Computed properties of CuAgBi (P63mc)

This crystal was modelled from AuInBi (P63mc) by replacing Au by Cu, then replacing In by Ag.

We optimised the atoms and lattice with plane-wave r2SCAN in our DFT code, keeping the symmetry. For comparison we relaxed it with the hybrid HSE06 (our DFT code), PBEsol (our DFT code) and the machine-learned potential PET-OMAD-S.

Computing times, on virtual CPUs of a shared AMD EPYC server
Method | k-points | One run
r2SCAN (our DFT code) | 11×11×5 | 55 s on 1 CPU
PBEsol (our DFT code) | 11×11×5 | 41 s on 1 CPU
MS2 (VASP) | 11×11×5 | not given
HSE06 (our DFT code) | 9×9×4 | 63 s on 6 CPUs
PET-OMAD-S | n/a | under 1 s on 1 CPU
One run is the wall time to compute the 6-atom cell from scratch, at fixed geometry with those k-points, plus any analysis of its bands, orbitals and charges, which differs between methods.

A machine-learned potential finds that this structure, once disturbed, distorts and gains at least 29 meV per atom. HSE06 tends to make a metal's bands too wide and its moments too large, so a GGA is often nearer to measurement. The density of states is a broadened average over interpolated bands, and can be 20% or more from the value at the Fermi level itself.

Property | Method and value
Formation energy (eV/atom) | r2SCAN gives 0.236, HSE06 gives 0.170, PBEsol gives 0.229, PET-OMAD-S gives 0.229
Volume per atom (Å³) | r2SCAN gives 21.17, HSE06 gives 21.35, PBEsol gives 20.52, PET-OMAD-S gives 20.26
Bulk modulus (GPa) | PBEsol gives 72, PET-OMAD-S gives 50
Density of states at E_F (states/eV per atom) | r2SCAN gives 0.42, HSE06 gives 0.38, PBEsol gives 0.42
Highest phonon at Γ (cm⁻¹) | r2SCAN gives 166, HSE06 gives 154, PBEsol gives 173, PET-OMAD-S gives 160

It has no band gap in r2SCAN. It has none in HSE06 either.

At 0 K, r2SCAN finds no imaginary vibration at the zone centre, though HSE06 finds almost no stiffness against one strain. In r2SCAN it is unstable against its elements.

The crystal is hexagonal (P63mc). Its primitive cell in POSCAR format:
CuAgBi
1.0
4.361 0 0
-2.1805 3.7768 0
0 0 7.7109
Ag Cu Bi
2 2 2
Direct
0 0 0.1122
0 0 0.6122
0.3333 0.6667 0.0027
0.6667 0.3333 0.5027
0.3333 0.6667 0.3602
0.6667 0.3333 0.8602